Al4B3P7 (Imm2)

This crystal was modelled from Al4B3As7 (Imm2; itself made from AlAs by substitution) by replacing As by P.

How was it computed?
r2SCAN: meta-GGA DFT (VASP), gave the structure
HSE06: hybrid DFT (VASP), at the r2SCAN geometry
PBEsol: plane-wave DFT (VASP), relaxed for itself

Computing times, on virtual CPUs of a shared AMD EPYC server
Method | k-points | One run
r2SCAN (VASP) | 6×6×6 | 2.5 min on 4 CPUs
PBEsol (VASP) | 6×6×6 | 4.4 min on 1 CPU
SCAN (VASP) | 6×6×6 | 4.4 min on 2 CPUs
TASK (VASP) | 6×6×6 | 2.7 min on 2 CPUs
PBE0-1/3 (VASP) | 4×4×4 | 12 min on 16 CPUs
HSE06 (VASP) | 4×4×4 | 8.7 min on 16 CPUs
One run is the wall time to compute the 14-atom cell from scratch, at fixed geometry with those k-points, plus any analysis of its bands, orbitals and charges, which differs between methods.

The formation energy's elemental references include orthorhombic P.

Where are the atoms?
The crystal is orthorhombic (Imm2). Its primitive cell in extended XYZ format, in Å:
14
Lattice="-3.5385 0 0 0 0 -5.2174 1.7693 -12.4203 -2.6087" pbc="T T T"
B 0 -9.024 -5.233
B -1.769 0 -2.61
B -1.769 -3.396 -2.624
Al -1.769 -10.649 -2.601
Al 0 -1.771 -5.209
Al 0 -5.319 -5.236
Al -1.769 -7.101 -2.628
P -1.769 -8.884 -4.144
P 0 -10.721 -6.309
P 0 0 -1.51
P -1.769 -1.699 -3.7
P 0 -3.536 -1.536
P -1.769 -5.036 -3.765
P 0 -7.384 -6.374

What is known of its stability?
At 0 K, PBEsol finds no imaginary vibration at the zone centre.

What does the calculation predict?
Band gap (eV): r2SCAN gives 1.03, HSE06 gives 1.47, PBEsol gives 0.58
Formation energy (eV/atom): r2SCAN gives −0.418, PBEsol gives −0.314
Volume per atom (Å³): r2SCAN gives 16.38, PBEsol gives 16.25
Bulk modulus (GPa): r2SCAN gives 113, PBEsol gives 110

In r2SCAN the gap is indirect; the valence edge is mainly P p. PBE0-1/3 typically makes a semiconductor's gap 1.1 eV too wide. The hybrid PBE0-1/3 in the program VASP disagrees on the band gap, giving 2.61 eV.